Computed properties of Rb2AgF5 (P4/mmm)

The starting structure is a calculated one from the Alexandria database (agm005941877).

Method
The geometry is from r2SCAN (VASP, 520 eV cutoff) under symmetry constraints. Values from PBEsol (VASP), the machine-learned potential PET-MAD-S 1.6 and MS-PBEl (VASP) follow a separate relaxation.

Computing times, on virtual CPUs of a shared AMD EPYC server
Method | k-points | One run
r2SCAN (VASP) | 7×7×9 | not given
r2SCAN (GPAW) | 7×7×9 | 2.9 min on 6 CPUs
PBEsol (VASP) | 7×7×9 | not given
revTPSS (VASP) | 7×7×9 | not given
MS-PBEl (VASP) | 7×7×9 | not given
HSE06 (VASP) | 6×6×8 | not given
PET-MAD-S 1.6 | n/a | under 1 s on 1 CPU
One run is the wall time to compute the 8-atom cell from scratch, at fixed geometry with those k-points, plus any analysis of its bands, orbitals and charges, which differs between methods. HSE06 (VASP) takes its exact exchange from every second k-point along each axis.

MS-PBEl is a meta-GGA “made simple”, meant for molecules on metals. The density of states is a broadened average over interpolated bands, and can be 20% or more from the value at the Fermi level itself.

Structure
The crystal is tetragonal (P4/mmm). Its primitive cell in POSCAR format:
Rb2AgF5
1.0
5.984 0 0
0 5.984 0
0 0 4.3533
F Rb Ag
5 2 1
Direct
0 0 0.5
0.237 0.237 0
0.763 0.763 0
0.763 0.237 0
0.237 0.763 0
0 0.5 0.5
0.5 0 0.5
0 0 0

Stability
At 0 K, PET-MAD-S 1.6 finds no imaginary vibration in a supercell of 64 atoms.

Properties
Formation energy (eV/atom): r2SCAN gives −2.153, PBEsol gives −1.971, PET-MAD-S 1.6 gives −2.154, MS-PBEl gives −1.897
Volume per atom (Å³): r2SCAN gives 19.49, PBEsol gives 19.44, PET-MAD-S 1.6 gives 19.50, MS-PBEl gives 21.88
Bulk modulus (GPa): PET-MAD-S 1.6 gives 22
Density of states at E_F (states/eV per atom): r2SCAN gives 0.65, PBEsol gives 0.65

It has no band gap in r2SCAN, and the states at the Fermi level are mainly Ag d and F p. In GPAW, r2SCAN gives a volume per atom of 20.18 Å³.